Relaxed structures: In4Al3As7

In In4Al3As7, one As atom in 14 (next to 3 Al and 1 In) was replaced by S, Ge or Te. All runs used one cell of 28 atoms, in which the atoms and the lattice relaxed.

In4Al3As7 (Imm2), relaxed in r2SCAN (our DFT code):
{"group": "Imm2", "cell": {"a": 4.183, "b": 29.413, "c": 5.901}, "sites": [["Al", "2a", 0, 0, 0.7562], ["Al", "4d", 0, 0.434, 0.7537], ["As", "2b", 0, 0.5, 0.0175], ["As", "4d", 0, 0.0652, 0.0202], ["As", "4d", 0, 0.213, 0.9844], ["As", "4d", 0, 0.3644, 0.9833], ["In", "4d", 0, 0.1371, 0.75], ["In", "4d", 0, 0.2885, 0.7466]]}

In4Al3As7 (Imm2), relaxed in PBEsol (our DFT code):
{"group": "Imm2", "cell": {"a": 4.176, "b": 29.308, "c": 5.888}, "sites": [["Al", "2a", 0, 0, 0.2444], ["Al", "4d", 0, 0.434, 0.2467], ["As", "2b", 0, 0.5, 0.9822], ["As", "4d", 0, 0.0654, 0.9798], ["As", "4d", 0, 0.213, 0.0154], ["As", "4d", 0, 0.3643, 0.0161], ["In", "4d", 0, 0.1371, 0.2501], ["In", "4d", 0, 0.2885, 0.2535]]}

In4Al3As7 (started in Imm2), relaxed in SOGGA (VASP):
{"group": "Cm", "cell": {"a": 7.201, "b": 29.234, "c": 4.167, "beta": 125.35}, "sites": [["Al", "2a", 0.2553, 0, 0.7554], ["Al", "4b", 0.2531, 0.434, 0.7531], ["As", "2a", 0.018, 0, 0.0181], ["As", "4b", 0.0201, 0.4346, 0.0202], ["As", "4b", 0.4841, 0.3642, 0.9841], ["As", "4b", 0.4846, 0.213, 0.9845], ["In", "4b", 0.2466, 0.2885, 0.7465], ["In", "4b", 0.2499, 0.1372, 0.7499]]}

In4Al3As7 (Imm2), relaxed in HSE06 (our DFT code):
{"group": "Imm2", "cell": {"a": 4.184, "b": 29.41, "c": 5.906}, "sites": [["Al", "2b", 0, 0.5, 0.2436], ["Al", "4d", 0, 0.0661, 0.2462], ["As", "2a", 0, 0, 0.9827], ["As", "4d", 0, 0.1357, 0.0164], ["As", "4d", 0, 0.287, 0.0153], ["As", "4d", 0, 0.4346, 0.9803], ["In", "4d", 0, 0.2116, 0.2535], ["In", "4d", 0, 0.3628, 0.2502]]}

S substituting for As (next to 3 Al and 1 In) in In4Al3As7 (Imm2), 1 in 14, relaxed in r2SCAN (our DFT code):
28
Lattice="4.1961 0.0143 -5.8446 4.2251 -0.0153 5.8653 -2.1108 -14.7199 -2.8957" pbc="T T T"
As 2.086 -14.681 -8.601
As 4.203 -12.797 -5.696
Al 2.101 -12.817 -4.365
In 2.088 -8.479 -4.387
In 2.086 -3.992 -4.362
As 2.054 -10.763 -3.037
As 2.097 -6.249 -2.999
As 2.105 -1.863 -2.755
As 6.314 -1.907 -2.773
As 2.11 -14.695 -2.746
In 4.197 -10.675 -1.535
In -0.011 -6.21 -1.47
In 4.199 -6.23 -1.457
In -0.008 -10.685 -1.419
Al 4.223 -1.927 -1.404
Al 4.209 -14.706 -1.35
As 4.218 -8.489 -0.075
As 0.002 -8.444 -0.069
As -0.001 -3.975 -0.072
As 4.216 -3.981 -0.07
S 4.218 -12.849 0.177
Al 2.109 -12.835 1.486
In 2.108 -8.511 1.461
In 2.108 -4.042 1.482
Al 2.111 -0.012 1.513
As 2.159 -10.787 2.824
As 2.115 -6.288 2.856
Al 4.208 -1.942 4.449

S substituting for As (next to 3 Al and 1 In) in In4Al3As7 (Imm2), 1 in 14, relaxed in PBEsol (our DFT code):
28
Lattice="4.1914 0.0153 -5.8282 4.2206 -0.0162 5.8491 -2.1086 -14.6543 -2.8852" pbc="T T T"
As 2.086 -14.611 -8.57
As 4.198 -12.736 -5.677
Al 2.09 -12.762 -4.358
In 2.085 -8.44 -4.372
In 2.083 -3.97 -4.349
As 2.048 -10.711 -3.022
As 2.095 -6.218 -2.986
As 6.307 -1.903 -2.764
As 2.105 -14.628 -2.733
As 2.102 -1.851 -2.745
In 4.194 -10.64 -1.534
In -0.011 -6.18 -1.465
In 4.195 -6.213 -1.452
Al 4.203 -14.633 -1.35
In -0.008 -10.634 -1.41
Al 4.219 -1.919 -1.402
As 4.214 -8.462 -0.072
As 0.001 -8.401 -0.062
As -0.001 -3.959 -0.065
As 4.212 -3.973 -0.066
S 4.214 -12.776 0.171
Al 2.114 -12.782 1.475
In 2.106 -8.476 1.458
In 2.107 -4.028 1.478
Al 2.108 -0.014 1.504
As 2.161 -10.738 2.822
As 2.113 -6.263 2.852
Al 4.202 -1.931 4.435

S substituting for As (next to 3 Al and 1 In) in In4Al3As7 (Imm2), 1 in 14, relaxed in SOGGA (VASP):
28
Lattice="4.1927 0.0146 -5.8068 4.2156 -0.0154 5.823 -2.1063 -14.5892 -2.874" pbc="T T T"
As 2.089 -14.541 -8.533
As 4.199 -12.679 -5.654
Al 2.087 -12.709 -4.361
In 2.087 -8.403 -4.355
In 2.085 -3.947 -4.33
As 2.045 -10.667 -3.011
As 2.093 -6.19 -2.971
As 6.306 -1.895 -2.752
As 2.105 -14.559 -2.72
As 2.101 -1.839 -2.727
In 4.195 -10.597 -1.545
In -0.011 -6.152 -1.456
In 4.198 -6.191 -1.451
Al 4.203 -14.56 -1.353
In -0.007 -10.588 -1.403
Al 4.218 -1.908 -1.397
As 0.001 -8.364 -0.058
As 4.21 -8.433 -0.072
As 4.209 -3.962 -0.064
As -0.002 -3.942 -0.059
S 4.211 -12.705 0.159
Al 2.117 -12.729 1.448
In 2.105 -8.442 1.452
In 2.105 -4.008 1.471
Al 2.107 -0.013 1.492
As 2.162 -10.695 2.807
As 2.113 -6.236 2.84
Al 4.197 -1.916 4.417

S substituting for As (next to 3 Al and 1 In) in In4Al3As7 (Imm2), 1 in 14, relaxed in HSE06 (our DFT code):
28
Lattice="4.2111 0.0138 -5.8654 4.2048 -0.0144 5.8608 -2.1014 -14.7103 -2.8952" pbc="T T T"
As 2.099 -14.671 -8.626
As 4.208 -12.782 -5.729
Al 2.113 -12.808 -4.389
In 2.106 -8.472 -4.4
In 2.107 -3.997 -4.369
As 2.076 -10.753 -3.048
As 2.111 -6.247 -2.999
As 2.118 -14.68 -2.759
As 2.107 -1.872 -2.764
As 6.311 -1.911 -2.801
In 4.212 -10.67 -1.532
In 0 -6.214 -1.475
In 4.216 -6.221 -1.462
Al 4.214 -14.696 -1.358
In 0.003 -10.679 -1.441
Al 4.227 -1.922 -1.414
As 4.207 -8.475 -0.083
As -0.006 -8.445 -0.074
As -0.006 -3.984 -0.071
As 4.215 -3.978 -0.074
S 4.211 -12.843 0.16
Al 2.093 -12.822 1.473
In 2.1 -8.499 1.452
In 2.105 -4.04 1.474
Al 2.103 -0.01 1.505
As 2.135 -10.771 2.815
As 2.1 -6.279 2.855
Al 4.188 -1.942 4.445

Ge substituting for As (next to 3 Al and 1 In) in In4Al3As7 (Imm2), 1 in 14, relaxed in r2SCAN (our DFT code):
28
Lattice="4.1685 0.0056 -5.9083 4.1791 -0.0018 5.9158 -2.0962 -14.745 -2.9489" pbc="T T T"
As 4.162 -12.806 -5.787
As 4.163 0.005 -5.811
Al 2.073 -12.789 -4.406
In 2.074 -8.526 -4.446
In 2.08 -4.053 -4.422
As 2.084 -6.292 -3.054
As 2.112 -10.734 -3.039
As 2.083 -1.945 -2.845
As 6.257 -1.906 -2.837
In -0.006 -10.718 -1.494
In -0.005 -6.244 -1.484
In 4.169 -6.212 -1.478
Al 4.164 -1.926 -1.458
Al -0.009 -14.73 -1.445
In 4.166 -10.754 -1.379
As -0.002 -8.472 -0.1
As 4.174 -8.435 -0.106
As -0.003 -4.001 -0.106
As 4.175 -3.979 -0.098
Ge 4.174 -12.839 0.147
As 4.179 0.003 0.103
Al 2.082 -12.794 1.502
In 2.089 -8.518 1.466
In 2.084 -4.028 1.489
Al 6.256 0.001 1.534
As 2.059 -10.734 2.868
As 2.088 -6.276 2.854
Al 4.179 -1.941 4.457

Ge substituting for As (next to 3 Al and 1 In) in In4Al3As7 (Imm2), 1 in 14, relaxed in PBEsol (our DFT code):
28
Lattice="4.1605 0.0072 -5.8963 4.1694 -0.0043 5.9025 -2.0898 -14.6895 -2.937" pbc="T T T"
As 4.156 -12.751 -5.77
As 4.153 0.008 -5.795
Al 2.072 -12.742 -4.394
In 2.07 -8.496 -4.437
In 2.077 -4.043 -4.413
As 2.112 -10.69 -3.025
As 2.081 -6.272 -3.046
As 2.083 -14.685 -2.831
As 2.079 -1.942 -2.84
As 6.245 -1.899 -2.832
In -0.005 -10.676 -1.491
In -0.004 -6.222 -1.48
In 4.161 -6.188 -1.475
Al 4.156 -1.917 -1.458
Al -0.007 -14.674 -1.441
In 4.16 -10.713 -1.37
As -0.002 -8.441 -0.096
As 4.165 -8.403 -0.105
As -0.003 -3.99 -0.102
As 4.166 -3.966 -0.095
Ge 4.164 -12.791 0.155
Al 2.078 -12.748 1.503
In 2.086 -8.487 1.464
In 2.08 -4.016 1.486
Al 6.244 -0.002 1.528
As 2.083 -6.254 2.85
As 2.051 -10.69 2.871
Al 4.171 -1.935 4.445

Ge substituting for As (next to 3 Al and 1 In) in In4Al3As7 (Imm2), 1 in 14, relaxed in SOGGA (VASP):
28
Lattice="4.1532 0.0072 -5.888 4.163 -0.0037 5.8949 -2.0876 -14.661 -2.9339" pbc="T T T"
As 2.057 -14.651 -8.717
As 4.147 -12.723 -5.762
Al 2.066 -12.717 -4.388
In 2.067 -8.48 -4.433
In 2.072 -4.036 -4.407
As 2.11 -10.667 -3.019
As 2.076 -6.261 -3.044
As 2.079 -14.655 -2.824
As 2.075 -1.941 -2.836
As 6.234 -1.897 -2.829
In -0.005 -10.655 -1.491
In -0.005 -6.21 -1.479
In 4.153 -6.176 -1.475
Al 4.148 -1.912 -1.456
Al -0.009 -14.643 -1.44
In 4.152 -10.693 -1.367
As -0.001 -8.425 -0.099
As 4.159 -8.387 -0.106
As -0.004 -3.984 -0.101
As 4.159 -3.961 -0.094
Ge 4.157 -12.765 0.157
Al 2.075 -12.722 1.501
In 2.083 -8.471 1.46
In 2.076 -4.008 1.484
Al 6.233 0 1.528
As 2.08 -6.243 2.844
As 2.047 -10.667 2.868
Al 4.163 -1.929 4.44

Ge substituting for As (next to 3 Al and 1 In) in In4Al3As7 (Imm2), 1 in 14, relaxed in HSE06 (our DFT code):
28
Lattice="4.1894 -0.0007 -5.9027 4.1904 0.0011 5.9034 -2.0959 -14.7413 -2.9541" pbc="T T T"
As 4.189 -12.807 -5.791
As 4.186 -0.005 -5.806
In 2.091 -8.519 -4.45
Al 2.095 -12.787 -4.416
In 2.095 -4.057 -4.428
As 2.12 -10.732 -3.042
As 2.095 -6.292 -3.046
As 2.095 -1.951 -2.844
As 6.285 -1.917 -2.839
Al -0.001 -14.728 -1.454
In -0.001 -10.711 -1.498
In -0.001 -6.243 -1.493
In 4.189 -6.213 -1.49
Al 4.185 -1.932 -1.462
In 4.189 -10.737 -1.401
As -0.001 -8.47 -0.1
As 4.189 -8.437 -0.105
As -0.001 -4.005 -0.102
As 4.19 -3.986 -0.097
Ge 4.192 -12.834 0.132
As 4.194 0 0.1
Al 2.093 -12.786 1.486
In 2.096 -8.508 1.456
In 2.093 -4.03 1.478
Al 6.285 -0.001 1.517
As 2.071 -10.727 2.858
As 2.093 -6.274 2.854
Al 4.195 -1.942 4.443

Te substituting for As (next to 3 Al and 1 In) in In4Al3As7 (Imm2), 1 in 14, relaxed in r2SCAN (our DFT code):
28
Lattice="4.233 -0.0033 -5.9291 4.2203 0.0036 5.9201 -2.1107 -14.9094 -2.9686" pbc="T T T"
As 4.23 -12.99 -5.833
As 4.241 -0.062 -5.805
In 2.133 -8.577 -4.488
In 2.123 -4.122 -4.465
Al 2.286 -12.966 -4.3
As 2.086 -10.852 -3.084
As 2.115 -6.357 -3.063
As 2.113 -2.001 -2.833
As 6.341 -1.969 -2.844
In 4.233 -10.567 -1.622
In 0.003 -10.804 -1.45
In 0.002 -6.288 -1.517
In 4.234 -6.242 -1.528
Al 4.233 -1.985 -1.479
As 0.002 -8.541 -0.115
As 4.224 -8.464 -0.087
As 0.001 -4.043 -0.108
As 4.224 -4.018 -0.104
Te 4.222 -12.946 0.103
As 4.212 -0.049 0.12
In 2.102 -8.57 1.443
Al 6.337 -0.197 1.43
In 2.111 -4.092 1.467
Al 2.11 -0.047 1.546
Al 1.94 -12.969 1.628
As 2.141 -10.851 2.838
As 2.111 -6.34 2.855
Al 4.216 -1.995 4.447

Te substituting for As (next to 3 Al and 1 In) in In4Al3As7 (Imm2), 1 in 14, relaxed in PBEsol (our DFT code):
28
Lattice="4.2249 -0.0029 -5.9127 4.2117 0.0032 5.9033 -2.1064 -14.8479 -2.9593" pbc="T T T"
As 4.222 -12.93 -5.827
As 4.236 -0.063 -5.787
In 2.13 -8.542 -4.474
In 2.119 -4.105 -4.451
Al 2.282 -12.912 -4.292
As 2.078 -10.8 -3.072
As 2.111 -6.331 -3.052
As 2.109 -1.998 -2.822
As 6.329 -1.967 -2.837
In 4.224 -10.528 -1.616
In 0.002 -6.26 -1.513
In 4.225 -6.218 -1.523
Al 4.226 -1.975 -1.478
In 0.003 -10.753 -1.445
As 0.001 -8.5 -0.112
As 4.216 -8.429 -0.083
As 0.001 -4.03 -0.103
As 4.216 -4.006 -0.099
Te 4.213 -12.889 0.102
As 4.201 -0.05 0.122
In 2.098 -8.535 1.44
Al 6.325 -0.196 1.422
In 2.107 -4.079 1.462
Al 2.106 -0.049 1.536
Al 1.937 -12.916 1.619
As 2.14 -10.8 2.834
As 2.106 -6.317 2.85
Al 4.207 -1.986 4.432

Te substituting for As (next to 3 Al and 1 In) in In4Al3As7 (Imm2), 1 in 14, relaxed in SOGGA (VASP):
28
Lattice="4.2146 -0.003 -5.8949 4.2008 0.0033 5.8852 -2.101 -14.8074 -2.9506" pbc="T T T"
As 4.212 -12.893 -5.815
As 4.228 -0.064 -5.769
In 2.125 -8.519 -4.457
In 2.115 -4.095 -4.436
Al 2.277 -12.877 -4.283
As 2.073 -10.769 -3.062
As 2.107 -6.315 -3.041
As 2.104 -1.995 -2.813
As 6.312 -1.966 -2.829
In 4.215 -10.498 -1.61
In 0.001 -6.242 -1.508
In 4.215 -6.198 -1.514
Al 4.215 -1.968 -1.475
In 0.004 -10.721 -1.441
As 0.001 -8.476 -0.111
As 4.206 -8.404 -0.081
As 0 -4.021 -0.101
As 4.205 -3.994 -0.096
Te 4.203 -12.853 0.098
As 4.188 -0.05 0.121
In 2.092 -8.513 1.437
Al 6.309 -0.197 1.413
In 2.101 -4.07 1.458
Al 2.101 -0.051 1.529
Al 1.932 -12.881 1.61
As 2.136 -10.769 2.825
As 2.099 -6.301 2.842
Al 4.196 -1.98 4.416

Te substituting for As (next to 3 Al and 1 In) in In4Al3As7 (Imm2), 1 in 14, relaxed in HSE06 (our DFT code):
28
Lattice="4.2545 0.0075 -5.9228 4.2412 -0.0068 5.9135 -2.1218 -14.791 -2.9388" pbc="T T T"
As 4.251 -12.871 -5.802
As 4.261 -0.044 -5.791
In 2.139 -8.505 -4.472
In 2.132 -4.075 -4.458
Al 2.306 -12.862 -4.278
As 2.098 -10.753 -3.05
As 2.126 -6.298 -3.04
As 2.124 -1.975 -2.819
As 6.373 -1.945 -2.833
In 4.253 -10.518 -1.605
In 0.001 -6.244 -1.513
In 4.254 -6.209 -1.523
Al 4.255 -1.965 -1.478
In 0.004 -10.723 -1.442
As -0.002 -8.475 -0.085
As 4.247 -8.416 -0.068
As -0.002 -4.016 -0.091
As 4.248 -3.997 -0.091
Te 4.242 -12.85 0.144
As 4.236 -0.045 0.127
In 2.117 -8.506 1.445
Al 6.369 -0.194 1.412
In 2.123 -4.057 1.461
Al 2.123 -0.045 1.525
Al 1.942 -12.872 1.643
As 2.148 -10.759 2.865
As 2.12 -6.292 2.871
Al 4.237 -1.982 4.442
